Cubic Ir3Pd from first principles

This crystal was built from Pd (Fm-3m) by replacing 75% of the Pd by Ir in an ordered pattern.

How was it computed?
VASP relaxed the cell in PBEsol, with PBE PAW potentials (Pd, Ir), a 450 eV cutoff, Gaussian smearing of 0.1 eV. A copy was also relaxed with the machine-learned potential PET-OMAD-S.

Computing times, on virtual CPUs of a shared server
Method | k-points | One run
PBEsol (VASP) | 10×10×10 | 17 s on 1 CPU
PET-OMAD-S | n/a | under 1 s on 1 CPU
One run is the wall time to compute the 4-atom cell from scratch, at fixed geometry with those k-points, plus any analysis of its bands, orbitals and charges, which differs between methods.

The thermal expansion is from quasi-harmonic theory to first order, for the perfect crystal. Against 85 measured crystals, PBEsol's mean coefficient was typically 8% off in insulators and 12% in metals, mostly too low, and one time in ten a quarter off or more. The phonons were computed in supercells, with k-meshes of their own and a smearing of 0.3 eV. The learned potential's expansion is only a rough guide: typically 10% off PBEsol's, and at times a third or more. A metal's electrons add a small part, which the learned potential leaves out. The heat capacity is that of harmonic phonons and any free electrons at the static lattice, with the work of expansion. Against 97 measured crystals, PBEsol's heat capacity was typically 1.5% off, and one time in ten 5% or more.

What does the calculation predict?
Property | Method and value
Formation energy (eV/atom) | PBEsol gives 0.175, PET-OMAD-S gives 0.164
Volume per atom (Å³) | PBEsol gives 14.17, PET-OMAD-S gives 14.12
Mean linear thermal expansion coefficient at 300 K (10⁻⁶/K) | PBEsol gives 7.36, PET-OMAD-S gives 9.30
Heat capacity at constant pressure at 300 K (J/(K·mol of atoms)) | PBEsol gives 25.4, PET-OMAD-S gives 24.6

It has no band gap in PBEsol, and the states at the Fermi level are mainly Ir d and Pd d.

What is known of its stability?
At 0 K, PBEsol finds no imaginary vibration at the zone centre. In PBEsol it is unstable against its elements.

Where are the atoms?
data_Ir3Pd
_symmetry_space_group_name_H-M 'Pm-3m'
_symmetry_Int_Tables_number 221
_cell_length_a 3.841
_cell_length_b 3.841
_cell_length_c 3.841
_cell_angle_alpha 90
_cell_angle_beta 90
_cell_angle_gamma 90
loop_
_atom_site_label
_atom_site_fract_x
_atom_site_fract_y
_atom_site_fract_z
Ir1 0 0 0.5
Pd1 0.5 0.5 0.5